Relaxed structures: TiCl2

In TiCl2, every Ti atom was replaced by V, Mn, Co or Ge. Each began in the structure of TiCl2, and the atoms and the lattice relaxed within its symmetry.

TiCl2 (P-3m1), spin-polarized, unstable to distortion according to a learned potential, relaxed in rVV10:
{"group": "P-3m1", "cell": {"a": 3.332, "c": 6.213}, "sites": [["Cl", "2d", "1/3", "2/3", 0.2561], ["Ti", "1a", 0, 0, 0]]}

VCl2 (P-3m1), spin-polarized, not the ground state, relaxed in rVV10:
{"group": "P-3m1", "cell": {"a": 3.663, "c": 5.594}, "sites": [["Cl", "2d", "1/3", "2/3", 0.24], ["V", "1a", 0, 0, 0]]}

MnCl2 (P-3m1), spin-polarized, not the ground state, relaxed in rVV10:
{"group": "P-3m1", "cell": {"a": 3.705, "c": 5.74}, "sites": [["Cl", "2d", "1/3", "2/3", 0.2436], ["Mn", "1a", 0, 0, 0]]}

GeCl2 (P-3m1), unstable to distortion according to a learned potential, relaxed in rVV10:
{"group": "P-3m1", "cell": {"a": 3.936, "c": 5.79}, "sites": [["Cl", "2d", "1/3", "2/3", 0.2585], ["Ge", "1a", 0, 0, 0]]}

MnCl2 (P-3m1), held on the lattice of TiCl2, spin-polarized, relaxed in rVV10:
{"group": "P-3m1", "cell": {"a": 3.33, "c": 6.215}, "sites": [["Cl", "2d", "1/3", "2/3", 0.2532], ["Mn", "1a", 0, 0, 0]]}
